Relaxed structures: Pr

Films of Pr with (0001) faces were cut to different thicknesses. Each has the bulk's composition, and bare surfaces. The in-plane lattice was held at the bulk's, and all atoms relaxed.

Pr (P63/mmc), spin-polarized, relaxed in PBEsol+U (our DFT code):
{"group": "P6_3/mmc", "cell": {"a": 3.619, "c": 6.053}, "sites": [["Pr", "2c", "1/3", "2/3", 0.25]]}

Pr (P63/mmc), spin-polarized, relaxed in r2SCAN+rVV10 (our DFT code) (doubtful):
{"group": "P6_3/mmc", "cell": {"a": 3.722, "c": 6.142}, "sites": [["Pr", "2c", "1/3", "2/3", 0.25]]}

The (0001) surface of Pr (P63/mmc), 8.3 Å film, spin-polarized, relaxed in PBEsol (VASP) (doubtful):
3
Lattice="3.1141 0 0 -1.557 2.6969 0 0 0 18.506" pbc="T T F"
Pr 1.557 0.899 6.559
Pr 0 1.798 9.253
Pr 1.557 0.899 11.947

The (0001) surface of Pr (P63/mmc), 8.3 Å film, spin-polarized, relaxed in r2SCAN+rVV10 (our DFT code) (doubtful):
3
Lattice="3.7222 0 0 -1.8611 3.2235 0 0 0 18.506" pbc="T T F"
Pr 1.861 1.075 6.24
Pr 0 2.149 9.253
Pr 1.861 1.075 12.266
